Relaxed structures: Sc2Fe3Ir

In Sc2Fe3Ir, one Fe atom in 18 was replaced by Cr or Mn. All runs used one cell of 36 atoms, in which the atoms and the lattice relaxed.

Sc2Fe3Ir (P63/mmc), spin-polarized, relaxed in r2SCAN (doubtful):
{"group": "P6_3/mmc", "cell": {"a": 4.963, "c": 8.41}, "sites": [["Fe", "6h", 0.1739, 0.3478, 0.25], ["Ir", "2a", 0, 0, 0], ["Sc", "4f", "1/3", "2/3", 0.5656]]}

Sc2Fe3Ir (P63/mmc), spin-polarized, relaxed in PBEsol (doubtful):
{"group": "P6_3/mmc", "cell": {"a": 4.804, "c": 8.345}, "sites": [["Fe", "6h", 0.1727, 0.3454, 0.75], ["Ir", "2a", 0, 0, 0], ["Sc", "4f", "1/3", "2/3", 0.0672]]}

Cr substituting for Fe in Sc2Fe3Ir (P63/mmc), 1 in 18, spin-polarized, relaxed in r2SCAN (doubtful):
{"group": "Amm2", "cell": {"a": 8.429, "b": 14.908, "c": 8.638}, "sites": [["Cr", "2b", 0.5, 0, 0.5089], ["Fe", "2a", 0, 0, 0.1593], ["Fe", "4d", 0, 0.0793, 0.9187], ["Fe", "4d", 0, 0.0869, 0.4194], ["Fe", "4d", 0, 0.1663, 0.6575], ["Fe", "4d", 0, 0.2473, 0.4199], ["Fe", "4e", 0.5, 0.0813, 0.7511], ["Fe", "4e", 0.5, 0.0878, 0.2497], ["Fe", "4e", 0.5, 0.1668, 0.0082], ["Fe", "4e", 0.5, 0.247, 0.2456], ["Ir", "4c", 0.2481, 0, 0.3316], ["Ir", "8f", 0.2494, 0.1665, 0.8324], ["Sc", "4c", 0.1825, 0, 0.6685], ["Sc", "4c", 0.3153, 0, 0.0018], ["Sc", "8f", 0.1844, 0.1665, 0.1659], ["Sc", "8f", 0.3119, 0.1684, 0.4987]]}

Cr substituting for Fe in Sc2Fe3Ir (P63/mmc), 1 in 18, spin-polarized, relaxed in PBEsol (doubtful):
{"group": "Amm2", "cell": {"a": 8.364, "b": 14.483, "c": 8.284}, "sites": [["Cr", "2a", 0, 0, 0.8426], ["Fe", "2b", 0.5, 0, 0.4952], ["Fe", "4d", 0, 0.0818, 0.0748], ["Fe", "4d", 0, 0.0871, 0.5818], ["Fe", "4d", 0, 0.1661, 0.3391], ["Fe", "4d", 0, 0.247, 0.5799], ["Fe", "4e", 0.5, 0.0801, 0.253], ["Fe", "4e", 0.5, 0.0864, 0.7532], ["Fe", "4e", 0.5, 0.1666, 0.9937], ["Fe", "4e", 0.5, 0.2475, 0.7528], ["Ir", "4c", 0.2505, 0, 0.669], ["Ir", "8f", 0.2501, 0.1665, 0.1665], ["Sc", "4c", 0.1818, 0, 0.3338], ["Sc", "4c", 0.3184, 0, 0.0012], ["Sc", "8f", 0.1845, 0.1687, 0.8331], ["Sc", "8f", 0.3177, 0.1663, 0.4998]]}

Mn substituting for Fe in Sc2Fe3Ir (P63/mmc), 1 in 18, spin-polarized, relaxed in r2SCAN (doubtful):
{"group": "Amm2", "cell": {"a": 8.425, "b": 14.879, "c": 8.656}, "sites": [["Fe", "2a", 0, 0, 0.1593], ["Fe", "4d", 0, 0.0793, 0.9188], ["Fe", "4d", 0, 0.0868, 0.4194], ["Fe", "4d", 0, 0.1663, 0.6575], ["Fe", "4d", 0, 0.2475, 0.4203], ["Fe", "4e", 0.5, 0.0812, 0.7539], ["Fe", "4e", 0.5, 0.0865, 0.247], ["Fe", "4e", 0.5, 0.1674, 0.0087], ["Fe", "4e", 0.5, 0.2474, 0.2452], ["Ir", "4c", 0.2482, 0, 0.3327], ["Ir", "8f", 0.2493, 0.1667, 0.8317], ["Mn", "2b", 0.5, 0, 0.5063], ["Sc", "4c", 0.1829, 0, 0.669], ["Sc", "4c", 0.3161, 0, 0.002], ["Sc", "8f", 0.1849, 0.1663, 0.1661], ["Sc", "8f", 0.3115, 0.1685, 0.4987]]}

Mn substituting for Fe in Sc2Fe3Ir (P63/mmc), 1 in 18, spin-polarized, relaxed in PBEsol (doubtful):
{"group": "Amm2", "cell": {"a": 8.344, "b": 14.431, "c": 8.321}, "sites": [["Fe", "2b", 0.5, 0, 0.4938], ["Fe", "4d", 0, 0.0803, 0.0781], ["Fe", "4d", 0, 0.0869, 0.5794], ["Fe", "4d", 0, 0.1669, 0.3388], ["Fe", "4d", 0, 0.2472, 0.5803], ["Fe", "4e", 0.5, 0.0803, 0.2532], ["Fe", "4e", 0.5, 0.0863, 0.7532], ["Fe", "4e", 0.5, 0.1667, 0.994], ["Fe", "4e", 0.5, 0.2471, 0.7531], ["Ir", "4c", 0.2495, 0, 0.6681], ["Ir", "8f", 0.2499, 0.1666, 0.1667], ["Mn", "2a", 0, 0, 0.8404], ["Sc", "4c", 0.1824, 0, 0.3331], ["Sc", "4c", 0.3177, 0, 0.0008], ["Sc", "8f", 0.1833, 0.1672, 0.8335], ["Sc", "8f", 0.3175, 0.1666, 0.5]]}
